Hf2ZrTi3H6 (Pm)

Hf2ZrTi3H6 was derived from ZrTiH2 (Pm; itself made from TiH by substitution) by replacing 66.7% of the Zr by Hf in an ordered pattern.

Method
VASP relaxed the cell in PBE, with PBE PAW potentials (H, Ti_sv, Zr_sv, Hf_pv), a 520 eV cutoff, Gaussian smearing of 0.1 eV. A copy was also relaxed with the machine-learned potential SevenNet-l3i5.

Computing times, on virtual CPUs of a shared server
Method | k-points | One run
PBE (VASP) | 6×11×4 | 3.9 min on 2 CPUs
SevenNet-l3i5 | n/a | 1.4 s on 1 CPU
One run is the wall time to compute the 12-atom cell from scratch, at fixed geometry with those k-points, plus any analysis of its bands, orbitals and charges, which differs between methods.

The density of states is a broadened average over interpolated bands, and can be 20% or more from the value at the Fermi level itself.

Properties
Property | Method and value
Formation energy (eV/atom) | PBE gives −0.358, SevenNet-l3i5 gives −0.416
Volume per atom (Å³) | PBE gives 11.40, SevenNet-l3i5 gives 11.46
Bulk modulus (GPa) | SevenNet-l3i5 gives 128
Density of states within 0.4 eV of E_F (states/eV per atom) | PBE gives 0.60

It has no band gap in PBE, and the states at the Fermi level are mainly Ti d and Hf d.

Stability
At 0 K, SevenNet-l3i5 finds no imaginary vibration in a supercell of 24 atoms.

Structure
The crystal is monoclinic, Pm (No. 6), with a = 5.665 Å, b = 3.123 Å, c = 7.761 Å, β = 94.6°. Its sites are H 1a (0.827, 0, 0.070), 1a (0.506, 0, 0.265), 1a (0.180, 0, 0.423), 1a (0.824, 0, 0.588), 1a (0.499, 0, 0.755), 1a (0.164, 0, 0.898); Ti 1a (0.500, 0, 0.511), 1b (0.334, 1/2, 0.827), 1a (0.829, 0, 0.829); Hf 1b (0.666, 1/2, 0.167), 1b (0.002, 1/2, 0.506); Zr 1a (0.169, 0, 0.161).